Relaxed structures: GeSi3C3Sn

A uniaxial stress strained GeSi3C3Sn along [100]. Positive strain is tensile. Indices refer to the conventional cell of the ordered crystal (Pmm2). The atoms and the rest of the lattice relaxed, so that the only stress is the imposed one.

GeSi3C3Sn (Pmm2), -3% uniaxial strain along [100], relaxed in PBE (VASP):
{"group": "Pmm2", "cell": {"a": 3.044, "b": 7.417, "c": 4.824}, "sites": [["C", "1a", 0, 0, 0.9961], ["C", "2h", 0.5, 0.1903, 0.497], ["Ge", "1b", 0, 0.5, 0.0899], ["Si", "1c", 0.5, 0, 0.7602], ["Si", "2g", 0, 0.1887, 0.2705], ["Sn", "1d", 0.5, 0.5, 0.6187]]}

GeSi3C3Sn (Pmm2), -1.5% uniaxial strain along [100], relaxed in PBE (VASP):
{"group": "Pmm2", "cell": {"a": 3.091, "b": 7.399, "c": 4.798}, "sites": [["C", "1a", 0, 0, 0.9955], ["C", "2h", 0.5, 0.1907, 0.496], ["Ge", "1b", 0, 0.5, 0.0881], ["Si", "1c", 0.5, 0, 0.761], ["Si", "2g", 0, 0.1896, 0.2709], ["Sn", "1d", 0.5, 0.5, 0.6217]]}

GeSi3C3Sn (Pmm2), +1.5% uniaxial strain along [100], relaxed in PBE (VASP):
{"group": "Pmm2", "cell": {"a": 3.185, "b": 7.368, "c": 4.746}, "sites": [["C", "1a", 0, 0, 0.9942], ["C", "2h", 0.5, 0.1922, 0.4941], ["Ge", "1b", 0, 0.5, 0.0842], ["Si", "1c", 0.5, 0, 0.7618], ["Si", "2g", 0, 0.1915, 0.2714], ["Sn", "1d", 0.5, 0.5, 0.629]]}

GeSi3C3Sn (Pmm2), +3% uniaxial strain along [100], relaxed in PBE (VASP):
{"group": "Pmm2", "cell": {"a": 3.232, "b": 7.357, "c": 4.724}, "sites": [["C", "1a", 0, 0, 0.9937], ["C", "2h", 0.5, 0.1928, 0.4933], ["Ge", "1b", 0, 0.5, 0.0825], ["Si", "1c", 0.5, 0, 0.7622], ["Si", "2g", 0, 0.1921, 0.2717], ["Sn", "1d", 0.5, 0.5, 0.6317]]}

GeSi3C3Sn (Pmm2), +3% uniaxial strain along [100], other dimensions held, relaxed in PBE (VASP):
{"group": "Pmm2", "cell": {"a": 3.232, "b": 7.38, "c": 4.774}, "sites": [["C", "1a", 0, 0, 0.9937], ["C", "2h", 0.5, 0.1918, 0.4928], ["Ge", "1b", 0, 0.5, 0.083], ["Si", "1c", 0.5, 0, 0.7619], ["Si", "2g", 0, 0.1915, 0.272], ["Sn", "1d", 0.5, 0.5, 0.6318]]}
